Ti3VSiC2 (Cmcm)

This crystal was derived from Zr4SiC2 (Cmcm) by replacing 25% of the Zr by Hf in an ordered pattern, then replacing Zr by Ti, then replacing Hf by V.

Method
The geometry is from r2SCAN (our DFT code, 500 eV cutoff) under symmetry constraints. Values from the hybrid HSE06 (our DFT code), PBEsol (our DFT code) and the machine-learned potential PET-MAD-S 1.6 follow a separate relaxation.

Computing times, on virtual CPUs of a shared AMD EPYC server
Method | k-points | One run
r2SCAN (our DFT code) | 11×11×3 | 87 s on 1 CPU
r2SCAN (GPAW) | 11×11×3 | not given
PBEsol (our DFT code) | 11×11×3 | 62 s on 1 CPU
r2SCAN+SOC (our DFT code) | 11×11×3 | 1.8 min on 4 CPUs
HSE06 (our DFT code) | 10×10×3 | 1.7 min on 8 CPUs
PET-MAD-S 1.6 | n/a | under 1 s on 1 CPU
One run is the wall time to compute the 14-atom cell from scratch, at fixed geometry with those k-points, plus any analysis of its bands, orbitals and charges, which differs between methods.

The formation energy's elemental references include diamond-cubic C. HSE06 tends to make a metal's bands too wide and its moments too large, so a GGA is often nearer to measurement. The density of states is a broadened average over interpolated bands, and can be 20% or more from the value at the Fermi level itself.

Structure
Orthorhombic, Cmcm (No. 63), with a = 3.155 Å, b = 10.250 Å, c = 10.547 Å
C 8f (0, 0.6350, 0.0650)
Si 4c (0, 0.0960, 3/4)
Ti 4a (0, 0, 0), 8f (0, 0.2645, 0.1094)
V 4c (0, 0.5800, 1/4)

Properties
Formation energy (eV/atom): r2SCAN gives −0.874, HSE06 gives −0.903, PBEsol gives −0.820, PET-MAD-S 1.6 gives −0.875
Volume per atom (Å³): r2SCAN gives 12.18, HSE06 gives 11.98, PBEsol gives 11.92, PET-MAD-S 1.6 gives 12.18
Bulk modulus (GPa): PBEsol gives 206, PET-MAD-S 1.6 gives 182
Density of states within 0.4 eV of E_F (states/eV per atom): r2SCAN gives 0.40, HSE06 gives 0.26, PBEsol gives 0.45
Shear modulus (GPa): PBEsol gives 128, PET-MAD-S 1.6 gives 125
Debye temperature from elasticity (K): PBEsol gives 739, PET-MAD-S 1.6 gives 731
Highest phonon at Γ (cm⁻¹): PBEsol gives 650, PET-MAD-S 1.6 gives 642

It has no band gap in r2SCAN, and the states at the Fermi level are mainly Ti d and V d. It has none in HSE06 either.

Stability
At 0 K, PBEsol finds no imaginary vibration at the zone centre.